Relaxed structures: Sr2Rh3Sn

In Sr2Rh3Sn, one Sr atom in 8 was replaced by Na, Ca or Ba. All runs used one cell of 24 atoms, in which the atoms and the lattice relaxed.

Sr2Rh3Sn (R-3m), relaxed in HSE06:
{"group": "R-3m", "cell": {"a": 5.827, "c": 12.536}, "sites": [["Rh", "9d", 0, 0.5, 0.5], ["Sn", "3a", 0, 0, 0], ["Sr", "6c", 0, 0, 0.3713]]}

Na substituting for Sr in Sr2Rh3Sn (R-3m), 1 in 8, relaxed in r2SCAN:
{"group": "R3m", "cell": {"a": 11.51, "c": 12.735}, "sites": [["Na", "3a", 0, 0, 0.3682], ["Rh", "9b", 0.0827, 0.1653, 0.167], ["Rh", "9b", 0.1632, 0.0816, 0.8316], ["Rh", "18c", 0.0838, 0.4149, 0.1683], ["Sn", "3a", 0, 0, 0.0005], ["Sn", "9b", 0.0042, 0.5021, 0.0034], ["Sr", "3a", 0, 0, 0.6109], ["Sr", "9b", 0.0004, 0.5002, 0.3734], ["Sr", "9b", 0.1699, 0.3398, 0.9614]]}

Na substituting for Sr in Sr2Rh3Sn (R-3m), 1 in 8, relaxed in PBEsol:
{"group": "R3m", "cell": {"a": 11.371, "c": 12.706}, "sites": [["Na", "3a", 0, 0, 0.3706], ["Rh", "9b", 0.0825, 0.1651, 0.1666], ["Rh", "9b", 0.1644, 0.0822, 0.8317], ["Rh", "18c", 0.0836, 0.4157, 0.1682], ["Sn", "3a", 0, 0, 0.9996], ["Sn", "9b", 0.0041, 0.502, 0.0022], ["Sr", "3a", 0, 0, 0.6123], ["Sr", "9b", 0.0005, 0.5002, 0.3747], ["Sr", "9b", 0.1697, 0.3393, 0.9609]]}

Na substituting for Sr in Sr2Rh3Sn (R-3m), 1 in 8, relaxed in HSE06:
{"group": "R3m", "cell": {"a": 11.566, "c": 12.551}, "sites": [["Na", "3a", 0, 0, 0.3668], ["Rh", "9b", 0.0826, 0.1653, 0.1666], ["Rh", "9b", 0.1637, 0.0819, 0.8314], ["Rh", "18c", 0.0827, 0.4145, 0.1687], ["Sn", "3a", 0, 0, 0], ["Sn", "9b", 0.0039, 0.502, 0.0029], ["Sr", "3a", 0, 0, 0.6113], ["Sr", "9b", 0.0003, 0.5002, 0.3722], ["Sr", "9b", 0.1702, 0.3403, 0.9635]]}

Ca substituting for Sr in Sr2Rh3Sn (R-3m), 1 in 8, relaxed in r2SCAN:
{"group": "R3m", "cell": {"a": 11.553, "c": 12.714}, "sites": [["Ca", "3a", 0, 0, 0.3708], ["Rh", "9b", 0.0823, 0.1646, 0.1692], ["Rh", "9b", 0.1663, 0.0832, 0.8332], ["Rh", "18c", 0.0882, 0.4197, 0.166], ["Sn", "3a", 0, 0, 0.0002], ["Sn", "9b", 0.0027, 0.5014, 0.0011], ["Sr", "3a", 0, 0, 0.6244], ["Sr", "9b", 0.0003, 0.5002, 0.3729], ["Sr", "9b", 0.167, 0.3341, 0.9598]]}

Ca substituting for Sr in Sr2Rh3Sn (R-3m), 1 in 8, relaxed in PBEsol:
{"group": "R3m", "cell": {"a": 11.403, "c": 12.686}, "sites": [["Ca", "3a", 0, 0, 0.3724], ["Rh", "9b", 0.0824, 0.1648, 0.1688], ["Rh", "9b", 0.1667, 0.0834, 0.8332], ["Rh", "18c", 0.0875, 0.4194, 0.166], ["Sn", "3a", 0, 0, 0], ["Sn", "9b", 0.0024, 0.5012, 0.0007], ["Sr", "3a", 0, 0, 0.6241], ["Sr", "9b", 0.0003, 0.5002, 0.374], ["Sr", "9b", 0.167, 0.3341, 0.959]]}

Ca substituting for Sr in Sr2Rh3Sn (R-3m), 1 in 8, relaxed in HSE06:
{"group": "R3m", "cell": {"a": 11.616, "c": 12.519}, "sites": [["Ca", "3a", 0, 0, 0.3695], ["Rh", "9b", 0.0821, 0.1642, 0.1692], ["Rh", "9b", 0.166, 0.083, 0.833], ["Rh", "18c", 0.0884, 0.4203, 0.1661], ["Sn", "3a", 0, 0, 0.0002], ["Sn", "9b", 0.0024, 0.5012, 0.0009], ["Sr", "3a", 0, 0, 0.626], ["Sr", "9b", 0.0002, 0.5001, 0.371], ["Sr", "9b", 0.1671, 0.3341, 0.9619]]}

Ba substituting for Sr in Sr2Rh3Sn (R-3m), 1 in 8, relaxed in r2SCAN:
{"group": "R3m", "cell": {"a": 11.648, "c": 12.725}, "sites": [["Ba", "3a", 0, 0, 0.3715], ["Rh", "9b", 0.0834, 0.1668, 0.1652], ["Rh", "9b", 0.168, 0.084, 0.8334], ["Rh", "18c", 0.0052, 0.2573, 0.5007], ["Sn", "3a", 0, 0, 0.9982], ["Sn", "9b", 0.169, 0.338, 0.3295], ["Sr", "3a", 0, 0, 0.6274], ["Sr", "9b", 0.0006, 0.5003, 0.6295], ["Sr", "9b", 0.1669, 0.3337, 0.7086]]}

Ba substituting for Sr in Sr2Rh3Sn (R-3m), 1 in 8, relaxed in PBEsol:
{"group": "R3m", "cell": {"a": 11.486, "c": 12.694}, "sites": [["Ba", "3a", 0, 0, 0.3718], ["Rh", "9b", 0.0838, 0.1675, 0.1657], ["Rh", "9b", 0.1667, 0.0834, 0.8335], ["Rh", "18c", 0.0031, 0.2552, 0.5006], ["Sn", "3a", 0, 0, 0.9996], ["Sn", "9b", 0.1687, 0.3374, 0.3315], ["Sr", "3a", 0, 0, 0.6254], ["Sr", "9b", 0.0005, 0.5002, 0.6275], ["Sr", "9b", 0.1668, 0.3337, 0.7085]]}

Ba substituting for Sr in Sr2Rh3Sn (R-3m), 1 in 8, relaxed in HSE06:
{"group": "R3m", "cell": {"a": 11.706, "c": 12.536}, "sites": [["Ba", "3a", 0, 0, 0.3676], ["Rh", "9b", 0.0838, 0.1676, 0.1659], ["Rh", "9b", 0.167, 0.0835, 0.8334], ["Rh", "18c", 0.0029, 0.2559, 0.5006], ["Sn", "3a", 0, 0, 0.9994], ["Sn", "9b", 0.1686, 0.3372, 0.3315], ["Sr", "3a", 0, 0, 0.6287], ["Sr", "9b", 0.001, 0.5005, 0.6304], ["Sr", "9b", 0.1667, 0.3335, 0.7057]]}
